Relaxed structures: CaPt7Bi2P2

One point defect at a time was put into CaPt7Bi2P2: P vacancy; Ca-on-Bi antisite. The perfect cell has 24 atoms. Its lattice was held, and the atoms relaxed.

A neutral P vacancy in CaPt7Bi2P2 (I4/mmm), 24-atom cell, relaxed in r2SCAN:
23
Lattice="-3.9849 -3.9849 0 -3.9849 3.9849 0 -1.9925 1.9925 -14.696" pbc="T T T"
Pt -5.979 0.002 -12.583
Pt -7.968 1.991 -12.583
Pt -3.987 1.994 -12.583
Pt -5.976 3.983 -12.583
P -3.985 0 -11.315
P -3.985 3.985 -11.314
Pt -3.985 0 -8.98
Pt -3.985 3.985 -8.978
Bi -5.977 1.992 -8.488
Bi -1.992 1.992 -8.221
Bi -3.985 0 -5.897
Bi -3.985 3.985 -5.895
Pt -5.977 1.992 -5.688
Pt -1.992 1.992 -4.699
P -5.977 1.992 -3.382
Pt -4.066 -1.991 -2.428
Pt -5.976 -0.081 -2.428
Pt -1.994 0.081 -2.428
Pt -3.904 1.991 -2.428
Ca -3.985 0 -0.182
Pt -1.992 1.992 -0.154
Ca -3.985 3.985 -0.184
Pt -5.977 1.992 -0.119

A neutral P vacancy in CaPt7Bi2P2 (I4/mmm), 24-atom cell, relaxed in PBEsol:
23
Lattice="-3.9555 -3.9555 0 -3.9555 3.9555 0 -1.9778 1.9778 -14.6489" pbc="T T T"
Pt -5.934 0.002 -12.577
Pt -7.909 1.977 -12.577
Pt -3.957 1.978 -12.577
Pt -5.933 3.954 -12.577
P -3.956 0 -11.293
P -3.956 3.956 -11.29
Pt -3.956 0 -8.967
Pt -3.956 3.956 -8.965
Bi -5.933 1.978 -8.456
Bi -1.978 1.978 -8.155
Bi -3.956 0 -5.839
Bi -3.956 3.956 -5.836
Pt -5.933 1.978 -5.674
Pt -1.978 1.978 -4.601
P -5.933 1.978 -3.385
Pt -4.034 -1.976 -2.408
Pt -5.932 -0.078 -2.408
Pt -1.979 0.078 -2.408
Pt -3.877 1.976 -2.408
Ca -3.956 0 -0.185
Pt -5.933 1.978 -0.162
Pt -1.978 1.978 -0.152
Ca -3.956 3.956 -0.186

A neutral Ca-on-Bi antisite in CaPt7Bi2P2 (I4/mmm), 24-atom cell, relaxed in r2SCAN:
24
Lattice="-3.9849 -3.9849 0 -3.9849 3.9849 0 -1.9925 1.9925 -14.696" pbc="T T T"
Ca -5.977 1.992 -14.657
Pt -3.985 0 -14.634
Ca -1.992 1.992 -14.647
Pt -3.985 3.985 -14.624
Pt -5.978 0.007 -12.452
Pt -7.963 1.992 -12.452
Pt -3.992 1.993 -12.452
Pt -5.977 3.978 -12.452
P -3.985 0 -11.211
P -3.985 3.985 -11.207
Ca -1.992 1.992 -9.821
Pt -3.985 0 -8.939
Pt -3.985 3.985 -8.932
Bi -5.977 1.992 -8.449
Bi -3.985 0 -6.167
Bi -3.985 3.985 -6.163
Pt -5.977 1.992 -5.626
Pt -1.992 1.992 -5.612
P -5.977 1.992 -3.353
P -1.992 1.992 -3.363
Pt -3.986 -1.988 -2.132
Pt -5.973 -0.001 -2.132
Pt -1.996 0.001 -2.132
Pt -3.984 1.988 -2.132

A neutral Ca-on-Bi antisite in CaPt7Bi2P2 (I4/mmm), 24-atom cell, relaxed in PBEsol:
24
Lattice="-3.9555 -3.9555 0 -3.9555 3.9555 0 -1.9778 1.9778 -14.6489" pbc="T T T"
Pt -3.956 0 -14.587
Ca -5.933 1.978 -14.607
Ca -1.978 1.978 -14.598
Pt -3.956 3.956 -14.576
Pt -5.933 0.006 -12.43
Pt -7.905 1.978 -12.43
Pt -3.962 1.978 -12.43
Pt -5.933 3.949 -12.43
P -3.956 0 -11.175
P -3.956 3.956 -11.171
Ca -1.978 1.978 -9.814
Pt -3.956 0 -8.911
Pt -3.956 3.956 -8.906
Bi -5.933 1.978 -8.421
Bi -3.956 0 -6.15
Bi -3.956 3.956 -6.146
Pt -5.933 1.978 -5.6
Pt -1.978 1.978 -5.599
P -1.978 1.978 -3.352
P -5.933 1.978 -3.337
Pt -3.957 -1.974 -2.103
Pt -5.929 -0.002 -2.103
Pt -1.982 0.002 -2.103
Pt -3.954 1.974 -2.103
